Orthorhombic Ti2NbMoAl4 from first principles

This crystal was modelled from Ti2NbRuAl4 (Pmmm; itself made from Ti3Al5 by substitution) by replacing Ru by Mo.

The geometry is from r2SCAN (VASP, 500 eV cutoff) under symmetry constraints. Single-point runs followed with the hybrid HSE06 (VASP). Values from PBEsol (VASP) and the machine-learned potential SevenNet-0 follow a separate relaxation.

Computing times, on virtual CPUs of a shared Intel Xeon server
Method | k-points | One run
r2SCAN (VASP) | 9×9×5 | not given
r2SCAN (GPAW) | 9×9×5 | 1.8 min on 8 CPUs
PBEsol (VASP) | 9×9×5 | not given
TM (VASP) | 9×9×5 | not given
HSE06 (VASP) | 8×8×4 | not given
SevenNet-0 | n/a | under 1 s on 1 CPU
One run is the wall time to compute the 8-atom cell from scratch, at fixed geometry with those k-points, plus any analysis of its bands, orbitals and charges, which differs between methods. HSE06 (VASP) takes its exact exchange from every second k-point along each axis.

HSE06 tends to make a metal's bands too wide and its moments too large, so a GGA is often nearer to measurement. The density of states is a broadened average over interpolated bands, and can be 20% or more from the value at the Fermi level itself.

The crystal is orthorhombic (Pmmm). Its primitive cell in extended XYZ format, in Å:
8
Lattice="4.0706 0 0 0 3.6775 0 0 0 8.4843" pbc="T T T"
Al 0 0 0
Al 2.035 1.839 4.242
Al 2.035 0 2.19
Al 2.035 0 6.294
Ti 0 1.839 2.19
Ti 0 1.839 6.295
Nb 2.035 1.839 0
Mo 0 0 4.242

Property | Method and value
Formation energy (eV/atom) | r2SCAN gives −0.379, PBEsol gives −0.330, SevenNet-0 gives −0.414
Volume per atom (Å³) | r2SCAN gives 15.88, PBEsol gives 15.63, SevenNet-0 gives 16.08
Density of states at E_F (states/eV per atom) | r2SCAN gives 0.50, HSE06 gives 0.32, PBEsol gives 0.56

It has no band gap in r2SCAN, and the states at the Fermi level are mainly Ti d and Mo d. It has none in HSE06 either.

At 0 K, SevenNet-0 finds almost no stiffness against one strain.